Relaxed structures: Ba2Sb

Films of Ba2Sb with (100) faces were cut to different thicknesses. Each has the bulk's composition, and bare surfaces. The in-plane lattice was held at the bulk's, and all atoms relaxed.

Ba2Sb (I4/mmm), relaxed in PBE (VASP):
{"group": "I4/mmm", "cell": {"a": 5.288, "c": 19.044}, "sites": [["Ba", "4c", 0, 0.5, 0], ["Ba", "4e", 0, 0, 0.3196], ["Sb", "4e", 0, 0, 0.1335]]}

The (100) surface of Ba2Sb (I4/mmm), 5.3 Å film, relaxed in PBE (VASP):
12
Lattice="19.0437 0 0 0 5.288 0 0 0 15.644" pbc="T T F"
Ba 0 0 5.332
Ba 3.894 2.644 6.281
Ba 15.15 2.644 6.281
Ba 9.522 0 7.011
Sb 7.121 2.644 7.756
Sb 11.923 2.644 7.756
Sb 2.401 0 7.888
Sb 16.642 0 7.888
Ba 0 2.644 8.633
Ba 5.628 0 9.363
Ba 13.415 0 9.363
Ba 9.522 2.644 10.312

The (100) surface of Ba2Sb (I4/mmm), 7.9 Å film, relaxed in PBE (VASP):
18
Lattice="19.0437 0 0 0 5.288 0 0 0 18.288" pbc="T T F"
Ba 9.522 0 5.769
Ba 0 0 6.186
Sb 7.092 2.644 6.676
Sb 11.951 2.644 6.676
Ba 3.72 2.644 6.815
Ba 15.323 2.644 6.815
Sb 2.55 0 9.144
Ba 6.35 0 9.144
Ba 12.694 0 9.144
Sb 16.494 0 9.144
Ba 0 2.644 9.144
Ba 9.522 2.644 9.144
Ba 3.72 2.644 11.473
Ba 15.323 2.644 11.473
Sb 7.092 2.644 11.612
Sb 11.951 2.644 11.612
Ba 0 0 12.102
Ba 9.522 0 12.519

The (100) surface of Ba2Sb (I4/mmm), 10.6 Å film, relaxed in PBE (VASP):
24
Lattice="19.0437 0 0 0 5.288 0 0 0 20.932" pbc="T T F"
Ba 0 0 5.62
Ba 9.522 0 6.485
Ba 3.813 2.644 6.534
Ba 15.231 2.644 6.534
Sb 7.12 2.644 7.289
Sb 11.924 2.644 7.289
Sb 2.541 0 8.478
Sb 16.503 0 8.478
Ba 0 2.644 8.46
Ba 6.152 0 9.44
Ba 12.892 0 9.44
Ba 9.522 2.644 9.737
Ba 0 0 11.195
Ba 3.37 2.644 11.491
Ba 15.674 2.644 11.491
Ba 9.522 0 12.472
Sb 6.981 2.644 12.454
Sb 12.063 2.644 12.454
Sb 2.402 0 13.642
Sb 16.642 0 13.642
Ba 5.709 0 14.398
Ba 13.335 0 14.398
Ba 0 2.644 14.447
Ba 9.522 2.644 15.312
